Relaxed structures: MgFeRh4Al2

In MgFeRh4Al2, one Al atom in 8 (site 1 of 2) was replaced by Si, Zn or Ga. All runs used one cell of 32 atoms, in which the atoms and the lattice relaxed.

Si substituting for Al (site 1 of 2) in MgFeRh4Al2 (P4/mmm), 1 in 8, spin-polarized, relaxed in r2SCAN:
{"group": "I4/mmm", "cell": {"a": 8.472, "c": 11.998}, "sites": [["Al", "2b", 0, 0, 0.5], ["Al", "4c", 0, 0.5, 0], ["Al", "8f", 0.25, 0.25, 0.25], ["Fe", "8h", 0.2484, 0.2484, 0.5], ["Mg", "4d", 0, 0.5, 0.25], ["Mg", "4e", 0, 0, 0.2512], ["Rh", "16n", 0, 0.246, 0.1199], ["Rh", "16n", 0, 0.2507, 0.3778], ["Si", "2a", 0, 0, 0]]}

Si substituting for Al (site 1 of 2) in MgFeRh4Al2 (P4/mmm), 1 in 8, spin-polarized, relaxed in PBEsol:
{"group": "I4/mmm", "cell": {"a": 8.439, "c": 11.961}, "sites": [["Al", "2b", 0, 0, 0.5], ["Al", "4c", 0, 0.5, 0], ["Al", "8f", 0.25, 0.25, 0.25], ["Fe", "8h", 0.2482, 0.2482, 0.5], ["Mg", "4d", 0, 0.5, 0.25], ["Mg", "4e", 0, 0, 0.2512], ["Rh", "16n", 0, 0.2459, 0.1194], ["Rh", "16n", 0, 0.2507, 0.3783], ["Si", "2a", 0, 0, 0]]}

Zn substituting for Al (site 1 of 2) in MgFeRh4Al2 (P4/mmm), 1 in 8, spin-polarized, relaxed in r2SCAN:
{"group": "I4/mmm", "cell": {"a": 8.486, "c": 12.012}, "sites": [["Al", "2b", 0, 0, 0.5], ["Al", "4c", 0, 0.5, 0], ["Al", "8f", 0.25, 0.25, 0.25], ["Fe", "8h", 0.2488, 0.2488, 0], ["Mg", "4d", 0, 0.5, 0.25], ["Mg", "4e", 0, 0, 0.2484], ["Rh", "16n", 0, 0.2493, 0.3783], ["Rh", "16n", 0, 0.2521, 0.1225], ["Zn", "2a", 0, 0, 0]]}

Zn substituting for Al (site 1 of 2) in MgFeRh4Al2 (P4/mmm), 1 in 8, spin-polarized, relaxed in PBEsol:
{"group": "I4/mmm", "cell": {"a": 8.451, "c": 11.973}, "sites": [["Al", "2b", 0, 0, 0.5], ["Al", "4c", 0, 0.5, 0], ["Al", "8f", 0.25, 0.25, 0.25], ["Fe", "8h", 0.2486, 0.2486, 0], ["Mg", "4d", 0, 0.5, 0.25], ["Mg", "4e", 0, 0, 0.2483], ["Rh", "16n", 0, 0.2494, 0.3787], ["Rh", "16n", 0, 0.252, 0.1219], ["Zn", "2a", 0, 0, 0]]}

Ga substituting for Al (site 1 of 2) in MgFeRh4Al2 (P4/mmm), 1 in 8, spin-polarized, relaxed in r2SCAN:
{"group": "I4/mmm", "cell": {"a": 8.489, "c": 12.013}, "sites": [["Al", "2b", 0, 0, 0.5], ["Al", "4c", 0, 0.5, 0], ["Al", "8f", 0.25, 0.25, 0.25], ["Fe", "8h", 0.2497, 0.2497, 0.5], ["Ga", "2a", 0, 0, 0], ["Mg", "4d", 0, 0.5, 0.25], ["Mg", "4e", 0, 0, 0.2499], ["Rh", "16n", 0, 0.2499, 0.3782], ["Rh", "16n", 0, 0.2507, 0.1219]]}

Ga substituting for Al (site 1 of 2) in MgFeRh4Al2 (P4/mmm), 1 in 8, spin-polarized, relaxed in PBEsol:
{"group": "I4/mmm", "cell": {"a": 8.455, "c": 11.975}, "sites": [["Al", "2b", 0, 0, 0.5], ["Al", "4c", 0, 0.5, 0], ["Al", "8f", 0.25, 0.25, 0.25], ["Fe", "8h", 0.2497, 0.2497, 0.5], ["Ga", "2a", 0, 0, 0], ["Mg", "4d", 0, 0.5, 0.25], ["Mg", "4e", 0, 0, 0.2498], ["Rh", "16n", 0, 0.2499, 0.3786], ["Rh", "16n", 0, 0.2506, 0.1214]]}
